Relaxed structures: CdMnSSe

In CdMnSSe, every Cd atom was replaced by Co, Ni, Zn or Hg. Each began in the structure of CdMnSSe, and the atoms and the lattice relaxed within its symmetry.

HgMnSSe (R3m), spin-polarized, relaxed in PBEsol:
{"group": "R3m", "cell": {"a": 3.281, "c": 26.011}, "sites": [["Hg", "3a", 0, 0, 0.003], ["Mn", "3a", 0, 0, 0.4959], ["S", "3a", 0, 0, 0.7799], ["Se", "3a", 0, 0, 0.2212]]}

HgMnSSe (R3m), held on the lattice of CdMnSSe, spin-polarized, relaxed in PBEsol:
{"group": "R3m", "cell": {"a": 3.777, "c": 18.718}, "sites": [["Hg", "3a", 0, 0, 0.9967], ["Mn", "3a", 0, 0, 0.505], ["S", "3a", 0, 0, 0.2325], ["Se", "3a", 0, 0, 0.7657]]}
